Relaxed structures: PbSn2Se2Te

In PbSn2Se2Te, every Pb atom was replaced by Mg, Ge, Cd or Hg. Each began in the structure of PbSn2Se2Te, and the atoms and the lattice relaxed within its symmetry.

MgSn2Se2Te (P3m1), relaxed in PBEsol (our DFT code):
{"group": "P3m1", "cell": {"a": 4.206, "c": 10.274}, "sites": [["Mg", "1b", "1/3", "2/3", 0.0205], ["Se", "1b", "1/3", "2/3", 0.4911], ["Se", "1c", "2/3", "1/3", 0.1492], ["Sn", "1a", 0, 0, 0.3297], ["Sn", "1c", "2/3", "1/3", 0.6613], ["Te", "1a", 0, 0, 0.8483]]}

MgSn2Se2Te (P3m1), relaxed in BEEF-vdW (VASP):
{"group": "P3m1", "cell": {"a": 4.289, "c": 10.819}, "sites": [["Mg", "1b", "1/3", "2/3", 0.0308], ["Se", "1b", "1/3", "2/3", 0.4836], ["Se", "1c", "2/3", "1/3", 0.1361], ["Sn", "1a", 0, 0, 0.336], ["Sn", "1c", "2/3", "1/3", 0.6705], ["Te", "1a", 0, 0, 0.843]]}

GeSn2Se2Te (P3m1), relaxed in PBEsol (our DFT code):
{"group": "P3m1", "cell": {"a": 4.189, "c": 10.404}, "sites": [["Ge", "1b", "1/3", "2/3", 0.006], ["Se", "1b", "1/3", "2/3", 0.5017], ["Se", "1c", "2/3", "1/3", 0.1672], ["Sn", "1a", 0, 0, 0.317], ["Sn", "1c", "2/3", "1/3", 0.6517], ["Te", "1a", 0, 0, 0.8564]]}

GeSn2Se2Te (P3m1), relaxed in BEEF-vdW (VASP):
{"group": "P3m1", "cell": {"a": 4.285, "c": 11.341}, "sites": [["Ge", "1b", "1/3", "2/3", 0.9933], ["Se", "1b", "1/3", "2/3", 0.5136], ["Se", "1c", "2/3", "1/3", 0.1788], ["Sn", "1a", 0, 0, 0.3087], ["Sn", "1c", "2/3", "1/3", 0.6432], ["Te", "1a", 0, 0, 0.8626]]}

GeSn2Se2Te (P3m1), relaxed in rev-vdW-DF2 (CP2K):
{"group": "P3m1", "cell": {"a": 4.283, "c": 10.908}, "sites": [["Ge", "1b", "1/3", "2/3", 0], ["Se", "1b", "1/3", "2/3", 0.5079], ["Se", "1c", "2/3", "1/3", 0.1724], ["Sn", "1a", 0, 0, 0.3124], ["Sn", "1c", "2/3", "1/3", 0.6475], ["Te", "1a", 0, 0, 0.8597]]}

CdSn2Se2Te (P3m1), relaxed in PBEsol (our DFT code):
{"group": "P3m1", "cell": {"a": 4.247, "c": 10.189}, "sites": [["Cd", "1b", "1/3", "2/3", 0.0167], ["Se", "1b", "1/3", "2/3", 0.4922], ["Se", "1c", "2/3", "1/3", 0.1585], ["Sn", "1a", 0, 0, 0.3289], ["Sn", "1c", "2/3", "1/3", 0.6582], ["Te", "1a", 0, 0, 0.8455]]}

CdSn2Se2Te (P3m1), relaxed in BEEF-vdW (VASP):
{"group": "P3m1", "cell": {"a": 4.356, "c": 10.782}, "sites": [["Cd", "1b", "1/3", "2/3", 0.0288], ["Se", "1b", "1/3", "2/3", 0.4827], ["Se", "1c", "2/3", "1/3", 0.1478], ["Sn", "1a", 0, 0, 0.3372], ["Sn", "1c", "2/3", "1/3", 0.6672], ["Te", "1a", 0, 0, 0.8364]]}

CdSn2Se2Te (P3m1), relaxed in rev-vdW-DF2 (CP2K):
{"group": "P3m1", "cell": {"a": 4.339, "c": 10.496}, "sites": [["Cd", "1b", "1/3", "2/3", 0.0158], ["Se", "1b", "1/3", "2/3", 0.4919], ["Se", "1c", "2/3", "1/3", 0.1559], ["Sn", "1a", 0, 0, 0.3293], ["Sn", "1c", "2/3", "1/3", 0.6604], ["Te", "1a", 0, 0, 0.8467]]}

HgSn2Se2Te (P3m1), unstable to distortion according to a learned potential, relaxed in PBEsol (our DFT code):
{"group": "P3m1", "cell": {"a": 4.258, "c": 10.127}, "sites": [["Hg", "1b", "1/3", "2/3", 0.013], ["Se", "1b", "1/3", "2/3", 0.4935], ["Se", "1c", "2/3", "1/3", 0.1685], ["Sn", "1a", 0, 0, 0.3271], ["Sn", "1c", "2/3", "1/3", 0.6569], ["Te", "1a", 0, 0, 0.841]]}

HgSn2Se2Te (P3m1), unstable to distortion according to a learned potential, relaxed in BEEF-vdW (VASP):
{"group": "P3m1", "cell": {"a": 4.393, "c": 10.555}, "sites": [["Hg", "1b", "1/3", "2/3", 0.0044], ["Se", "1b", "1/3", "2/3", 0.4999], ["Se", "1c", "2/3", "1/3", 0.1754], ["Sn", "1a", 0, 0, 0.3245], ["Sn", "1c", "2/3", "1/3", 0.6548], ["Te", "1a", 0, 0, 0.841]]}

HgSn2Se2Te (P3m1), unstable to distortion according to a learned potential, relaxed in rev-vdW-DF2 (CP2K):
{"group": "P3m1", "cell": {"a": 4.358, "c": 10.442}, "sites": [["Hg", "1b", "1/3", "2/3", 0.011], ["Se", "1b", "1/3", "2/3", 0.4948], ["Se", "1c", "2/3", "1/3", 0.1672], ["Sn", "1a", 0, 0, 0.3258], ["Sn", "1c", "2/3", "1/3", 0.658], ["Te", "1a", 0, 0, 0.8431]]}

HgSn2Se2Te (P3m1), held on the lattice of PbSn2Se2Te, relaxed in r2SCAN (our DFT code) (doubtful: a control may not isolate what it is meant to, or may not be quite as described):
{"group": "P3m1", "cell": {"a": 4.369, "c": 10.851}, "sites": [["Hg", "1b", "1/3", "2/3", 0.9802], ["Se", "1b", "1/3", "2/3", 0.5164], ["Se", "1c", "2/3", "1/3", 0.1838], ["Sn", "1a", 0, 0, 0.3136], ["Sn", "1c", "2/3", "1/3", 0.6468], ["Te", "1a", 0, 0, 0.8592]]}

HgSn2Se2Te (P3m1), held on the lattice of PbSn2Se2Te, relaxed in PBEsol (our DFT code):
{"group": "P3m1", "cell": {"a": 4.322, "c": 10.578}, "sites": [["Hg", "1b", "1/3", "2/3", 0.0021], ["Se", "1b", "1/3", "2/3", 0.5014], ["Se", "1c", "2/3", "1/3", 0.1734], ["Sn", "1a", 0, 0, 0.3226], ["Sn", "1c", "2/3", "1/3", 0.6541], ["Te", "1a", 0, 0, 0.8464]]}

HgSn2Se2Te (P3m1), held on the lattice of PbSn2Se2Te, relaxed in BEEF-vdW (VASP) (doubtful: a control may not isolate what it is meant to, or may not be quite as described):
{"group": "P3m1", "cell": {"a": 4.44, "c": 11.198}, "sites": [["Hg", "1b", "1/3", "2/3", 0.9807], ["Se", "1b", "1/3", "2/3", 0.5172], ["Se", "1c", "2/3", "1/3", 0.1855], ["Sn", "1a", 0, 0, 0.3122], ["Sn", "1c", "2/3", "1/3", 0.6447], ["Te", "1a", 0, 0, 0.8597]]}

HgSn2Se2Te (P3m1), held on the lattice of PbSn2Se2Te, relaxed in rev-vdW-DF2 (CP2K) (doubtful: a control may not isolate what it is meant to, or may not be quite as described):
{"group": "P3m1", "cell": {"a": 4.434, "c": 10.934}, "sites": [["Hg", "1b", "1/3", "2/3", 0.9894], ["Se", "1b", "1/3", "2/3", 0.5113], ["Se", "1c", "2/3", "1/3", 0.1776], ["Sn", "1a", 0, 0, 0.3145], ["Sn", "1c", "2/3", "1/3", 0.6484], ["Te", "1a", 0, 0, 0.8588]]}
